Relaxed structures: CrNiF6

Biaxial strain was applied to CrNiF6 in the (0001) plane. Positive strain is tensile. The atoms and the rest of the lattice relaxed, so that the only stress is the imposed one.

CrNiF6 (R-3), spin-polarized, relaxed in HSE06 (our DFT code):
{"group": "R-3", "cell": {"a": 5.072, "c": 13.207}, "sites": [["Cr", "3b", 0, 0, 0.5], ["F", "18f", 0.0199, 0.4028, 0.2464], ["Ni", "3a", 0, 0, 0]]}

CrNiF6 (R-3), spin-polarized, relaxed in PBEsol (our DFT code):
{"group": "R-3", "cell": {"a": 4.9, "c": 13.105}, "sites": [["Cr", "3b", 0, 0, 0.5], ["F", "18f", 0.0149, 0.3778, 0.2481], ["Ni", "3a", 0, 0, 0]]}

CrNiF6 (R-3), spin-polarized, relaxed in GAM (VASP):
{"group": "R-3", "cell": {"a": 5.019, "c": 13.366}, "sites": [["Cr", "3b", 0, 0, 0.5], ["F", "18f", 0.0137, 0.6334, 0.2479], ["Ni", "3a", 0, 0, 0]]}

CrNiF6 (R-3), spin-polarized, relaxed in r2SCAN+rVV10 (our DFT code):
{"group": "R-3", "cell": {"a": 4.818, "c": 13.158}, "sites": [["Cr", "3b", 0, 0, 0.5], ["F", "18f", 0.016, 0.3662, 0.2477], ["Ni", "3a", 0, 0, 0]]}

CrNiF6 (R-3), spin-polarized, relaxed in r2SCAN0 (our DFT code):
{"group": "R-3", "cell": {"a": 4.937, "c": 13.147}, "sites": [["Cr", "3b", 0, 0, 0.5], ["F", "18f", 0.0194, 0.6322, 0.2464], ["Ni", "3a", 0, 0, 0]]}

CrNiF6 (R-3), -1% biaxial strain in the (0001) plane, spin-polarized, relaxed in HSE06 (our DFT code):
{"group": "R-3", "cell": {"a": 5.021, "c": 13.276}, "sites": [["Cr", "3b", 0, 0, 0.5], ["F", "18f", 0.0196, 0.3968, 0.2463], ["Ni", "3a", 0, 0, 0]]}

CrNiF6 (R-3), -1% biaxial strain in the (0001) plane, spin-polarized, relaxed in PBEsol (our DFT code):
{"group": "R-3", "cell": {"a": 4.851, "c": 13.189}, "sites": [["Cr", "3b", 0, 0, 0.5], ["F", "18f", 0.0146, 0.373, 0.2479], ["Ni", "3a", 0, 0, 0]]}

CrNiF6 (R-3), -1% biaxial strain in the (0001) plane, spin-polarized, relaxed in r2SCAN (our DFT code):
{"group": "R-3", "cell": {"a": 4.851, "c": 13.245}, "sites": [["Cr", "3b", 0, 0, 0.5], ["F", "18f", 0.0157, 0.3718, 0.2474], ["Ni", "3a", 0, 0, 0]]}

CrNiF6 (R-3), -1% biaxial strain in the (0001) plane, spin-polarized, relaxed in GAM (VASP):
{"group": "R-3", "cell": {"a": 4.968, "c": 13.452}, "sites": [["Cr", "3b", 0, 0, 0.5], ["F", "18f", 0.0133, 0.3753, 0.2478], ["Ni", "3a", 0, 0, 0]]}

CrNiF6 (R-3), -1% biaxial strain in the (0001) plane, spin-polarized, relaxed in r2SCAN+rVV10 (our DFT code):
{"group": "R-3", "cell": {"a": 4.77, "c": 13.247}, "sites": [["Cr", "3b", 0, 0, 0.5], ["F", "18f", 0.013, 0.3177, 0.5808], ["Ni", "3a", 0, 0, 0]]}

CrNiF6 (R-3), -1% biaxial strain in the (0001) plane, spin-polarized, relaxed in r2SCAN0 (our DFT code):
{"group": "R-3", "cell": {"a": 4.888, "c": 13.223}, "sites": [["Cr", "3b", 0, 0, 0.5], ["F", "18f", 0.0191, 0.3818, 0.2462], ["Ni", "3a", 0, 0, 0]]}

CrNiF6 (R-3), -2% biaxial strain in the (0001) plane, spin-polarized, relaxed in HSE06 (our DFT code):
{"group": "R-3", "cell": {"a": 4.971, "c": 13.35}, "sites": [["Cr", "3b", 0, 0, 0.5], ["F", "18f", 0.0194, 0.3912, 0.2461], ["Ni", "3a", 0, 0, 0]]}

CrNiF6 (R-3), -2% biaxial strain in the (0001) plane, spin-polarized, relaxed in PBEsol (our DFT code):
{"group": "R-3", "cell": {"a": 4.802, "c": 13.274}, "sites": [["Cr", "3b", 0, 0, 0.5], ["F", "18f", 0.0142, 0.3684, 0.2478], ["Ni", "3a", 0, 0, 0]]}

CrNiF6 (R-3), -2% biaxial strain in the (0001) plane, spin-polarized, relaxed in r2SCAN (our DFT code):
{"group": "R-3", "cell": {"a": 4.802, "c": 13.33}, "sites": [["Cr", "3b", 0, 0, 0.5], ["F", "18f", 0.0154, 0.3672, 0.2473], ["Ni", "3a", 0, 0, 0]]}

CrNiF6 (R-3), -2% biaxial strain in the (0001) plane, spin-polarized, relaxed in GAM (VASP):
{"group": "R-3", "cell": {"a": 4.918, "c": 13.54}, "sites": [["Cr", "3b", 0, 0, 0.5], ["F", "18f", 0.013, 0.6424, 0.2477], ["Ni", "3a", 0, 0, 0]]}

CrNiF6 (R-3), -2% biaxial strain in the (0001) plane, spin-polarized, relaxed in r2SCAN+rVV10 (our DFT code):
{"group": "R-3", "cell": {"a": 4.722, "c": 13.34}, "sites": [["Cr", "3b", 0, 0, 0.5], ["F", "18f", 0.0093, 0.6912, 0.5807], ["Ni", "3a", 0, 0, 0]]}

CrNiF6 (R-3), -2% biaxial strain in the (0001) plane, spin-polarized, relaxed in r2SCAN0 (our DFT code):
{"group": "R-3", "cell": {"a": 4.838, "c": 13.302}, "sites": [["Cr", "3b", 0, 0, 0.5], ["F", "18f", 0.0188, 0.6421, 0.246], ["Ni", "3a", 0, 0, 0]]}

CrNiF6 (R-3), -3% biaxial strain in the (0001) plane, spin-polarized, relaxed in HSE06 (our DFT code):
{"group": "R-3", "cell": {"a": 4.92, "c": 13.426}, "sites": [["Cr", "3b", 0, 0, 0.5], ["F", "18f", 0.0191, 0.6334, 0.2459], ["Ni", "3a", 0, 0, 0]]}

CrNiF6 (R-3), -3% biaxial strain in the (0001) plane, spin-polarized, relaxed in PBEsol (our DFT code):
{"group": "R-3", "cell": {"a": 4.753, "c": 13.362}, "sites": [["Cr", "3b", 0, 0, 0.5], ["F", "18f", 0.0139, 0.65, 0.2476], ["Ni", "3a", 0, 0, 0]]}

CrNiF6 (R-3), -3% biaxial strain in the (0001) plane, spin-polarized, relaxed in r2SCAN (our DFT code):
{"group": "R-3", "cell": {"a": 4.753, "c": 13.418}, "sites": [["Cr", "3b", 0, 0, 0.5], ["F", "18f", 0.0144, 0.6962, 0.5805], ["Ni", "3a", 0, 0, 0]]}

CrNiF6 (R-3), -3% biaxial strain in the (0001) plane, spin-polarized, relaxed in GAM (VASP):
{"group": "R-3", "cell": {"a": 4.868, "c": 13.63}, "sites": [["Cr", "3b", 0, 0, 0.5], ["F", "18f", 0.0127, 0.6465, 0.2475], ["Ni", "3a", 0, 0, 0]]}

CrNiF6 (R-3), -3% biaxial strain in the (0001) plane, spin-polarized, relaxed in r2SCAN+rVV10 (our DFT code):
{"group": "R-3", "cell": {"a": 4.673, "c": 13.438}, "sites": [["Cr", "3b", 0, 0, 0.5], ["F", "18f", 0.0059, 0.3186, 0.5805], ["Ni", "3a", 0, 0, 0]]}

CrNiF6 (R-3), -3% biaxial strain in the (0001) plane, spin-polarized, relaxed in r2SCAN0 (our DFT code):
{"group": "R-3", "cell": {"a": 4.789, "c": 13.384}, "sites": [["Cr", "3b", 0, 0, 0.5], ["F", "18f", 0.0185, 0.3719, 0.2459], ["Ni", "3a", 0, 0, 0]]}

CrNiF6 (R-3), -3% biaxial strain in the (0001) plane, other dimensions held, spin-polarized, relaxed in HSE06 (our DFT code):
{"group": "R-3", "cell": {"a": 4.92, "c": 13.208}, "sites": [["Cr", "3b", 0, 0, 0.5], ["F", "18f", 0.0199, 0.6375, 0.2465], ["Ni", "3a", 0, 0, 0]]}

CrNiF6 (R-3), -3% biaxial strain in the (0001) plane, other dimensions held, spin-polarized, relaxed in PBEsol (our DFT code):
{"group": "R-3", "cell": {"a": 4.753, "c": 13.106}, "sites": [["Cr", "3b", 0, 0, 0.5], ["F", "18f", 0.0125, 0.6938, 0.5814], ["Ni", "3a", 0, 0, 0]]}

CrNiF6 (R-3), -3% biaxial strain in the (0001) plane, other dimensions held, spin-polarized, relaxed in r2SCAN (our DFT code):
{"group": "R-3", "cell": {"a": 4.753, "c": 13.163}, "sites": [["Cr", "3b", 0, 0, 0.5], ["F", "18f", 0.0104, 0.6928, 0.581], ["Ni", "3a", 0, 0, 0]]}

CrNiF6 (R-3), -3% biaxial strain in the (0001) plane, other dimensions held, spin-polarized, relaxed in GAM (VASP):
{"group": "R-3", "cell": {"a": 4.868, "c": 13.366}, "sites": [["Cr", "3b", 0, 0, 0.5], ["F", "18f", 0.0133, 0.6504, 0.248], ["Ni", "3a", 0, 0, 0]]}

CrNiF6 (R-3), -3% biaxial strain in the (0001) plane, other dimensions held, spin-polarized, relaxed in r2SCAN+rVV10 (our DFT code):
{"group": "R-3", "cell": {"a": 4.673, "c": 13.16}, "sites": [["Cr", "3b", 0, 0, 0.5], ["F", "18f", 0.0018, 0.3178, 0.5811], ["Ni", "3a", 0, 0, 0]]}

CrNiF6 (R-3), -3% biaxial strain in the (0001) plane, other dimensions held, spin-polarized, relaxed in r2SCAN0 (our DFT code):
{"group": "R-3", "cell": {"a": 4.789, "c": 13.149}, "sites": [["Cr", "3b", 0, 0, 0.5], ["F", "18f", 0.0158, 0.3138, 0.5798], ["Ni", "3a", 0, 0, 0]]}
